Relaxed structures: In2Al2PAs3

In In2Al2PAs3, every P atom was replaced by N or Sb. Each began in the structure of In2Al2PAs3, and the atoms and the lattice relaxed within its symmetry.

In2Al2NAs3 (R3m), relaxed in LDA (VASP):
{"group": "R3m", "cell": {"a": 3.926, "c": 38.952}, "sites": [["Al", "3a", 0, 0, 0.3135], ["Al", "3a", 0, 0, 0.5623], ["As", "3a", 0, 0, 0.0015], ["As", "3a", 0, 0, 0.2506], ["As", "3a", 0, 0, 0.5], ["In", "3a", 0, 0, 0.0688], ["In", "3a", 0, 0, 0.8042], ["N", "3a", 0, 0, 0.7493]]}
